Computed properties of In3AlP2Sb2 (Pm)

This crystal was derived from In3GaAs2Sb2 (Pm; itself made from InSb by substitution) by replacing As by P, then replacing Ga by Al.

How was it computed?
VASP relaxed the cell in r2SCAN, with PBE PAW potentials (Al, P, In_d, Sb), a 520 eV cutoff, Gaussian smearing of 0.1 eV. A copy was also relaxed with PBEsol (VASP) and the machine-learned potential SevenNet-l3i5.

Computing times, on virtual CPUs of a shared Intel Xeon server
Method | k-points | One run
r2SCAN (VASP) | 5×9×5 | 5.7 min on 2 CPUs
PBEsol (VASP) | 5×9×5 | 2.6 min on 2 CPUs
MS1 (VASP) | 5×9×5 | 5.7 min on 2 CPUs
LAK (VASP) | 5×9×5 | 9.1 min on 2 CPUs
HSE06 (VASP) | 6×10×6 | 96 min on 16 CPUs
SevenNet-l3i5 | n/a | under 1 s on 1 CPU
One run is the wall time to compute the 8-atom cell from scratch, at fixed geometry with those k-points, plus any analysis of its bands, orbitals and charges, which differs between methods. HSE06 (VASP) takes its exact exchange from every second k-point along each axis.

The formation energy's elemental references include orthorhombic P.

Where are the atoms?
The crystal is monoclinic (Pm). Its primitive cell in extended XYZ format, in Å:
8
Lattice="7.5621 0 0.0255 0 4.3111 0 -2.4967 0 7.0488" pbc="T T T"
Al 1.13 2.156 6.997
P 1.276 2.156 4.53
P 2.622 0 0.82
In 0.162 0 0.075
In -1.081 2.156 3.561
In 2.408 0 3.503
Sb 5.036 0 4.425
Sb 6.176 2.156 0.85

Al has 3 P at 2.47 to 2.53 and 1 Sb at 2.70 Å.

What does the calculation predict?
Method | Formation energy (eV/atom) | Volume per atom (Å³) | Bulk modulus (GPa)
r2SCAN | −0.251 | 28.76 | n/a
PBEsol | −0.099 | 28.39 | n/a
SevenNet-l3i5 | −0.171 | 29.57 | 47

It has no band gap in r2SCAN.

What is known of its stability?
At 0 K, SevenNet-l3i5 finds no imaginary vibration in a supercell of 16 atoms.